Mo4Rh8Co3Ir (Cm)

Mo4Rh8Co3Ir was derived from MoRh2Co (Amm2) by replacing 25% of the Co by Ni in an ordered pattern, then replacing Ni by Ir.

Method
We optimised the atoms and lattice with plane-wave r2SCAN, keeping the symmetry. For comparison we relaxed it with the hybrid HSE06 and PBEsol.

Computing times, on virtual CPUs of a shared AMD EPYC server
Method | k-points | One run
r2SCAN | 7×7×7 | 4.4 min on 12 CPUs
PBEsol | 7×7×7 | 3.5 min on 8 CPUs
r2SCAN+rVV10 | 7×7×7 | 4 min on 16 CPUs
HSE06 | 7×7×7 | 6.9 min on 16 CPUs
One run is the wall time to compute the 16-atom cell from scratch, at fixed geometry with those k-points, plus any analysis of its bands, orbitals and charges, which differs between methods.

r2SCAN tends to overstate a metal's moments. HSE06 tends to make a metal's bands too wide and its moments too large, so a GGA is often nearer to measurement. The density of states is a broadened average over interpolated bands, and can be 20% or more from the value at the Fermi level itself. The spins were started parallel, and another order may lie lower.

Properties
Method | Formation energy (eV/atom) | Spin moment per atom (μB) | Volume per atom (Å³) | Density of states within 0.4 eV of E_F (states/eV per atom)
r2SCAN | −0.185 | 0.29 | 13.58 | 0.66
HSE06 | n/a | 0.36 | n/a | 0.42
PBEsol | −0.212 | 0.12 | 13.25 | 0.81

It has no band gap in r2SCAN. It has none in HSE06 either. The hybrid HSE12 in a DFT program has no result, as its electronic state failed the program's own checks.

Stability
At 0 K, the machine-learned potential MACE-MPA-0 finds no imaginary vibration in a supercell of 32 atoms.

Structure
The crystal is monoclinic (Cm). Its primitive cell in POSCAR format:
Mo4Rh8Co3Ir
1.0
-0.0027 5.3948 0
4.6746 2.7064 4.3077
4.6773 -2.6884 -4.3077
Ir Co Mo Rh
1 3 4 8
Direct
0.2497 0.7516 0.7516
0.7474 0.2526 0.2526
0.7495 0.7519 0.7519
0.2496 0.2516 0.2516
0.9977 0.001 0.001
0.5012 0.4967 0.4967
0.7452 0.92 0.417
0.2481 0.417 0.92
0.9959 0.501 0.501
0.5005 0.0038 0.0038
0.756 0.4133 0.9181
0.2512 0.9181 0.4133
0.5032 0.6607 0.1651
0.9988 0.1651 0.6607
0.0049 0.6595 0.163
0.5014 0.163 0.6595